Relaxed structures: ZrSiO4

In ZrSiO4, one Zr atom in 4 was replaced by K or Ru. All runs used one cell of 24 atoms, in which the atoms and the lattice relaxed.

K substituting for Zr in ZrSiO4 (I41/a), 1 in 4, spin-polarized, relaxed in r2SCAN:
24
Lattice="-2.4502 -2.3434 -5.5563 2.4502 2.3434 -5.5563 4.8965 -4.6818 0" pbc="T T T"
O 3.579 -3.067 -10.339
O 1.111 -1.544 -10.263
Si 2.447 -4.683 -8.251
Zr -0.001 -2.342 -8.311
K 4.897 -2.34 -8.29
O 1.747 -1.255 -7.632
O 3.069 -3.56 -7.253
O 0.631 -3.426 -6.431
O -0.633 -1.258 -6.431
O 5.866 -3.594 -6.244
O 3.928 -1.085 -6.244
Zr 2.562 -2.464 -5.591
Si 0.066 -0.051 -5.541
Si 4.832 0.053 -5.541
O 3.766 -3.956 -4.783
O 1.337 -0.797 -4.707
O 1.179 -2.867 -3.9
O -1.181 -1.817 -3.9
O 6.15 -3.057 -3.512
O 3.645 -1.622 -3.512
Si -0.001 -2.342 -2.868
O 0.701 -1.086 -2.076
O 4.276 -3.462 -1.696
Zr 4.783 -4.558 -0.035

K substituting for Zr in ZrSiO4 (I41/a), 1 in 4, spin-polarized, relaxed in PBEsol:
24
Lattice="-2.4381 -2.3463 -5.4623 2.4381 2.3463 -5.4623 4.8992 -4.7157 0" pbc="T T T"
Si 2.387 -2.301 -10.902
O 3.575 -3.123 -10.153
O 1.103 -1.575 -10.072
Zr 0.006 -2.352 -8.181
Si 2.455 -4.71 -8.144
K 4.893 -2.364 -8.141
O 1.726 -1.268 -7.472
O 3.061 -3.576 -7.134
O 0.655 -3.435 -6.328
O -0.644 -1.269 -6.328
O 5.874 -3.637 -6.168
O 3.913 -1.09 -6.168
Zr 2.379 -6.957 -5.481
Zr 2.532 -2.463 -5.481
Si 0.063 -0.057 -5.439
O 3.774 -3.951 -4.69
O 1.346 -0.783 -4.61
O 1.172 -2.933 -3.83
O -1.161 -1.771 -3.83
O 6.169 -3.077 -3.488
O 3.618 -1.65 -3.488
Si 0.006 -2.352 -2.813
O 0.724 -1.09 -2.009
O 4.288 -3.497 -1.672

K substituting for Zr in ZrSiO4 (I41/a), 1 in 4, spin-polarized, relaxed in r2SCAN+rVV10:
24
Lattice="-2.4442 -2.34 -5.5073 2.4442 2.34 -5.5073 4.8916 -4.6825 0" pbc="T T T"
Si 2.385 -2.287 -11.002
O 3.575 -3.07 -10.242
O 1.114 -1.544 -10.165
Si 2.447 -4.682 -8.197
Zr 0.001 -2.341 -8.239
K 4.891 -2.342 -8.218
O 1.745 -1.265 -7.543
O 3.07 -3.564 -7.196
O 0.642 -3.421 -6.376
O -0.64 -1.261 -6.376
O 5.856 -3.606 -6.209
O 3.925 -1.078 -6.209
Zr 2.555 -2.454 -5.542
Si 0.061 -0.054 -5.494
O 3.762 -3.953 -4.734
O 1.332 -0.797 -4.657
O 1.18 -2.866 -3.85
O -1.178 -1.816 -3.85
O 6.145 -3.058 -3.504
O 3.636 -1.626 -3.504
Si 0.001 -2.341 -2.817
O 0.701 -1.076 -2.035
O 4.267 -3.46 -1.689
Zr 4.782 -4.569 -0.035

Ru substituting for Zr in ZrSiO4 (I41/a), 1 in 4, spin-polarized, relaxed in r2SCAN:
24
Lattice="-2.3916 -2.3523 -5.2883 2.3916 2.3523 -5.2883 4.733 -4.6544 0" pbc="T T T"
O 3.549 -3.115 -9.819
O 1.14 -1.6 -9.778
Ru 4.746 -2.315 -7.608
O 3.088 -3.44 -7.127
O 1.608 -1.19 -7.119
O 0.723 -3.466 -6.12
O 5.5 -3.422 -6.143
O -0.748 -1.214 -6.12
O 3.991 -1.208 -6.143
Zr 2.379 -6.944 -5.262
Si -0.021 -4.674 -5.298
Zr 2.328 -2.39 -5.262
Si -0.004 -0.006 -5.298
O 3.551 -3.866 -4.531
O 1.226 -0.727 -4.49
O 1.231 -3.127 -3.45
O 5.982 -3.054 -3.475
O -1.256 -1.553 -3.45
O 3.509 -1.576 -3.475
Si -0.013 -2.34 -2.655
Si 4.746 -2.315 -2.692
Zr 2.379 0.013 -2.649
O 4.012 -3.541 -1.838
O 0.759 -1.138 -1.831

Ru substituting for Zr in ZrSiO4 (I41/a), 1 in 4, spin-polarized, relaxed in PBEsol:
24
Lattice="-2.3949 -2.3466 -5.2944 2.3949 2.3466 -5.2944 4.7268 -4.6303 0" pbc="T T T"
O 3.517 -3.129 -9.86
O 1.141 -1.552 -9.764
Ru 4.743 -2.299 -7.541
O 3.099 -3.425 -7.165
O 1.589 -1.184 -7.114
O 0.729 -3.446 -6.136
O 5.536 -3.41 -6.137
O -0.761 -1.215 -6.136
O 3.949 -1.189 -6.137
Zr 2.363 -6.897 -5.273
Zr 2.332 -2.395 -5.273
Si 0.014 -0.021 -5.306
O 3.573 -3.817 -4.565
O 1.222 -0.763 -4.47
O 5.995 -3.05 -3.5
O 3.49 -1.549 -3.5
O 1.249 -3.156 -3.424
O -1.28 -1.505 -3.424
Si -0.016 -2.331 -2.657
Si 4.743 -2.299 -2.741
Zr 2.379 0.016 -2.651
O 3.991 -3.52 -1.87
O 0.774 -1.131 -1.82
Si 2.35 -2.294 -0.012

Ru substituting for Zr in ZrSiO4 (I41/a), 1 in 4, spin-polarized, relaxed in r2SCAN+rVV10:
24
Lattice="-2.3866 -2.3487 -5.2646 2.3866 2.3487 -5.2646 4.7262 -4.6503 0" pbc="T T T"
O 3.548 -3.109 -9.764
O 1.14 -1.598 -9.73
Ru 4.738 -2.313 -7.586
O 3.085 -3.438 -7.092
O 1.608 -1.19 -7.082
O 0.724 -3.462 -6.096
O 5.489 -3.42 -6.118
O -0.748 -1.212 -6.096
O 3.987 -1.207 -6.118
Si -0.016 -4.669 -5.271
Si 4.719 -4.656 -5.271
Zr 2.375 -6.941 -5.241
Zr 2.327 -2.384 -5.241
O 3.541 -3.867 -4.499
O 1.223 -0.727 -4.465
O 5.972 -3.053 -3.465
O 3.504 -1.574 -3.465
O 1.231 -3.122 -3.438
O -1.255 -1.552 -3.438
Si 4.738 -2.313 -2.682
Si -0.012 -2.337 -2.643
Zr 2.375 0.012 -2.637
O 4.004 -3.538 -1.828
O 0.756 -1.135 -1.818
